Monoclinic CaCdZn4O6 from first principles

CaCdZn4O6 was derived from MgCdZn4O6 (Cm; itself made from ZnO by substitution) by replacing Mg by Ca.

The geometry is from PBE (420 eV cutoff) under symmetry constraints. Single-point runs followed with the hybrid HSE06 and r2SCAN. Values from the machine-learned potential SevenNet-l3i5 follow a separate relaxation.

Computing times, on virtual CPUs of a shared Intel Xeon (Granite Rapids) server
Method | k-points | One run
PBE | 10×10×4 | 63 s on 2 CPUs
r2SCAN | 10×10×4 | 6.8 min on 1 CPU
HSE06 | 5×5×2 | 3.1 min on 4 CPUs
SevenNet-l3i5 | n/a | under 1 s on 1 CPU
One run is the wall time to compute the 12-atom cell from scratch, at fixed geometry with those k-points, plus any analysis of its bands, orbitals and charges, which differs between methods.

data_CaCdZn4O6
_symmetry_space_group_name_H-M 'Cm'
_symmetry_Int_Tables_number 8
_cell_length_a 12.48
_cell_length_b 3.416
_cell_length_c 8.072
_cell_angle_alpha 90
_cell_angle_beta 104.67
_cell_angle_gamma 90
loop_
_atom_site_label
_atom_site_fract_x
_atom_site_fract_y
_atom_site_fract_z
O1 0.8105 0 0.4972
O2 0.4239 0 0.2503
O3 0.493 0 0.8317
O4 0.0969 0 0.5656
O5 0.1659 0 0.1962
O6 0.7517 0 0.9189
Ca1 0.5606 0 0.1126
Zn1 0.9408 0 0.392
Zn2 0.612 0 0.7111
Zn3 0.2233 0 0.4443
Zn4 0.2796 0 0.0677
Cd1 0.8811 0 0.7733

Ca has 4 O at 2.16 to 2.26 Å; Zn has 4 O at 1.95 to 2.09 Å; Cd has 4 O at 2.18 to 2.22 Å.

At 0 K, SevenNet-l3i5 finds no imaginary vibration in a supercell of 24 atoms.

Band gap (eV): PBE gives 0.88, HSE06 gives 2.38, r2SCAN gives 1.26
Formation energy (eV/atom): PBE gives −1.545, SevenNet-l3i5 gives −1.559
Volume per atom (Å³): PBE gives 13.87, SevenNet-l3i5 gives 13.99
Bulk modulus (GPa): SevenNet-l3i5 gives 108
Harmonic-mean electron mass (m_e): PBE gives 0.184

In PBE the gap is direct.